Relaxed structures: TaW5N6

In TaW5N6, every W atom was replaced by V, Cr or Mo. Each began in the structure of TaW5N6, and the atoms and the lattice relaxed within its symmetry.

TaW5N6 (P-6m2), relaxed in PBE (GPAW):
{"group": "P-6m2", "cell": {"a": 2.884, "c": 17.354}, "sites": [["N", "2i", "2/3", "1/3", 0.0828], ["N", "2i", "2/3", "1/3", 0.2508], ["N", "2i", "2/3", "1/3", 0.4154], ["Ta", "1b", 0, 0, 0.5], ["W", "1a", 0, 0, 0], ["W", "2g", 0, 0, 0.1661], ["W", "2g", 0, 0, 0.3324]]}

TaV5N6 (P-6m2), held on the lattice of TaW5N6, relaxed in PBE (GPAW):
{"group": "P-6m2", "cell": {"a": 2.884, "c": 17.353}, "sites": [["N", "2i", "2/3", "1/3", 0.0821], ["N", "2i", "2/3", "1/3", 0.2463], ["N", "2i", "2/3", "1/3", 0.4101], ["Ta", "1b", 0, 0, 0.5], ["V", "1a", 0, 0, 0], ["V", "2g", 0, 0, 0.1639], ["V", "2g", 0, 0, 0.3275]]}
